Orthorhombic NiAsS from first principles

The starting structure is a calculated one from the Alexandria database (agm002183362).

Method
We optimised the atoms and lattice with plane-wave r2SCAN in our DFT code, keeping the symmetry. We then ran the hybrid HSE06 (our DFT code) on the result. For comparison we relaxed it with PBEsol (our DFT code) and the machine-learned potential PET-OMat-S.

Computing times, on virtual CPUs of a shared Intel Xeon server
Method | k-points | One run
r2SCAN (our DFT code) | 6×6×6 | 3.6 min on 1 CPU
r2SCAN (VASP) | 6×6×6 | not given
PBEsol (our DFT code) | 6×6×6 | 1.8 min on 1 CPU
r2SCAN+rVV10 (our DFT code) | 6×6×6 | 2.4 min on 1 CPU
HSE06 (our DFT code) | 6×6×6 | 3 min on 8 CPUs
HSE12s (our DFT code) | 6×6×6 | 4.2 min on 8 CPUs
PET-OMat-S | n/a | under 1 s on 1 CPU
PBEsol+DMFT (w2dynamics) | 6×6×6 | not given
One run is the wall time to compute the 12-atom cell from scratch, at fixed geometry with those k-points, plus any analysis of its bands, orbitals and charges, which differs between methods. DMFT's k-points and times are for primitive cells, which can have fewer atoms, and one run covers its bands and all the iterations of its loop.

The properties listed below are for a state with no moment on Ni. The formation energy's elemental references include the S8 molecule. HSE06 tends to make a metal's bands too wide and its moments too large, so a GGA is often nearer to measurement. The density of states is a broadened average over interpolated bands, and can be 20% or more from the value at the Fermi level itself.

Structure
{"space_group": "Pca21 (No. 29)", "abc_angstrom": [5.677, 5.677, 5.666], "angles": [90, 90, 90], "sites": [["S", "4a", 0.385, 0.1329, 0.3841], ["Ni", "4a", 0.0051, 0.2413, 0.5], ["As", "4a", 0.3815, 0.6304, 0.1174]]}

Properties
Property | Method and value
Formation energy (eV/atom) | r2SCAN gives −0.389, PBEsol gives −0.421, PET-OMat-S gives −0.339
Volume per atom (Å³) | r2SCAN gives 15.22, PBEsol gives 14.70, PET-OMat-S gives 15.41
Bulk modulus (GPa) | PBEsol gives 131, PET-OMat-S gives 108
Density of states within 0.4 eV of E_F (states/eV per atom) | r2SCAN gives 0.54, HSE06 gives 0.42, PBEsol gives 0.53
Shear modulus (GPa) | PBEsol gives 67, PET-OMat-S gives 61
Debye temperature from elasticity (K) | PBEsol gives 442, PET-OMat-S gives 425

It has no band gap in r2SCAN. It has none in HSE06 or HSE12s either. Dynamical mean-field theory (PBEsol+DMFT in w2dynamics; U = 8.5 eV and J = 0.93 eV on Ni d; a static U of 2 eV on As p and 3 eV on S p) describes the paramagnet at 600 K. Such results depend on U and J, and some true Mott insulators stay metals. The paramagnet is a Fermi liquid. It has a mass enhancement of 1.3 and no large unscreened d moment.

Experiment
A sample of this composition has been made, with a cell that fits P213 (quoted by Paar et al., 2005).

Stability
At 0 K, PBEsol finds no imaginary vibration at the zone centre.